Crystal record: Hf2SeS (Imma)

This crystal was derived from ZrS (P4/nmm) by replacing 50% of the S by Se in an ordered pattern, then replacing Zr by Hf.

Structure relaxed by PBEsol in our DFT code. Relaxed separately: the hybrid HSE06 (our DFT code) and the machine-learned potential PET-OMat-S.

Computing times, on virtual CPUs of a shared AMD EPYC server
Method | k-points | One run
PBEsol (our DFT code) | 8×8×8 | 58 s on 1 CPU
r2SCAN (our DFT code) | 8×8×8 | 55 s on 1 CPU
HSE06 (our DFT code) | 8×8×8 | 47 s on 16 CPUs
PET-OMat-S | n/a | under 1 s on 1 CPU
One run is the wall time to compute the 8-atom cell from scratch, at fixed geometry with those k-points, plus any analysis of its bands, orbitals and charges, which differs between methods.

A machine-learned potential finds that this structure, once disturbed, distorts and gains at least 14 meV per atom. The formation energy's elemental references include the S8 molecule. HSE06 tends to make a metal's bands too wide and its moments too large, so a GGA is often nearer to measurement. The density of states is a broadened average over interpolated bands, and can be 20% or more from the value at the Fermi level itself.

Property | Method and value
Formation energy (eV/atom) | PBEsol gives −1.252, HSE06 gives −1.279, PET-OMat-S gives −1.144
Volume per atom (Å³) | PBEsol gives 18.03, HSE06 gives 18.65, PET-OMat-S gives 19.05
Bulk modulus (GPa) | PBEsol gives 121, HSE06 gives 114, PET-OMat-S gives 60
Density of states at E_F (states/eV per atom) | PBEsol gives 0.39, HSE06 gives 0.24
Shear modulus (GPa) | PBEsol gives 68, HSE06 gives 75, PET-OMat-S gives 46

It has no band gap in PBEsol, and the states at the Fermi level are mainly Hf d. It has none in HSE06 either.

At 0 K, PBEsol finds no imaginary vibration at the zone centre, though BEEF-vdW in the program VASP finds it unstable, with imaginary vibration at the zone centre (down to 84i cm⁻¹).

The crystal is orthorhombic (Imma). Its primitive cell in POSCAR format:
Hf2SeS
1.0
-3.4761 3.4761 0
-3.4734 -3.4734 0
3.4747 -0.0014 5.9742
Se S Hf
2 2 4
Direct
0.0786 0.0786 0.6572
0.4214 0.9214 0.3428
0.5922 0.5922 0.6844
0.9078 0.4078 0.3156
0.8331 0.8331 0.1661
0.3379 0.3379 0.1759
0.6669 0.1669 0.8339
0.1621 0.6621 0.8241